Crystal record: HgSTe4 (Pmmn)

HgSTe4 was built from HgSO4 (Pmn21) by replacing O by Te.

How was it computed?
The geometry is from PBEsol (our DFT code, 420 eV cutoff) under symmetry constraints. Values from the machine-learned potential MACE-MPA-0 follow a separate relaxation.

Computing times, on virtual CPUs of a shared Intel Xeon (Granite Rapids) server
Method | k-points | One run
PBEsol (our DFT code) | 4×5×5 | 4.6 min on 1 CPU
r2SCAN (our DFT code) | 4×5×5 | 3.6 min on 1 CPU
HSE06 (VASP) | 2×3×3 | not given
MACE-MPA-0 | n/a | under 1 s on 1 CPU
One run is the wall time to compute the 12-atom cell from scratch, at fixed geometry with those k-points, plus any analysis of its bands, orbitals and charges, which differs between methods.

An atom moved by 1.3 Å as the cell relaxed, so its bonds may not be those that it was built with. A machine-learned potential finds that this structure, once disturbed, distorts and gains at least 53 meV per atom. The density of states is a broadened average over interpolated bands, and can be 20% or more from the value at the Fermi level itself. The formation energy's elemental references include the S8 molecule.

Where are the atoms?
The crystal is orthorhombic (Pmmn). Its primitive cell in POSCAR format:
HgSTe4
1.0
8.2536 0 0
0 7.2198 0
0 0 5.9986
Te S Hg
8 2 2
Direct
0.756 0.9819 0.6547
0.744 0.0181 0.1547
0.256 0.0181 0.1547
0.244 0.9819 0.6547
0 0.3601 0.6546
0.5 0.6399 0.1546
0 0.7241 0.1546
0.5 0.2759 0.6546
0.5 0.29 0.1546
0 0.71 0.6546
0.5 0.6908 0.6547
0 0.3092 0.1547

What does the calculation predict?
Property | Method and value
Formation energy (eV/atom) | PBEsol gives 0.128, MACE-MPA-0 gives 0.068
Volume per atom (Å³) | PBEsol gives 29.79, MACE-MPA-0 gives 31.62
Density of states within 0.4 eV of E_F (states/eV per atom) | PBEsol gives 0.64
Highest phonon at Γ (cm⁻¹) | PBEsol gives 208, MACE-MPA-0 gives 205

It has no band gap in PBEsol, and the states at the Fermi level are mainly Te p. With 5×6×6 k-points in place of 4×5×5, PBEsol gives a formation energy of 0.105 eV/atom and a density of states within 0.4 eV of E_F of 0.46 states/eV per atom. r2SCAN in our DFT code disagrees on the density of states within 0.4 eV of E_F, giving 0.48 states/eV per atom.

What is known of its stability?
At 0 K, PBEsol finds it unstable, with imaginary vibration at the zone centre (down to 44i cm⁻¹). In PBEsol it is unstable against its elements.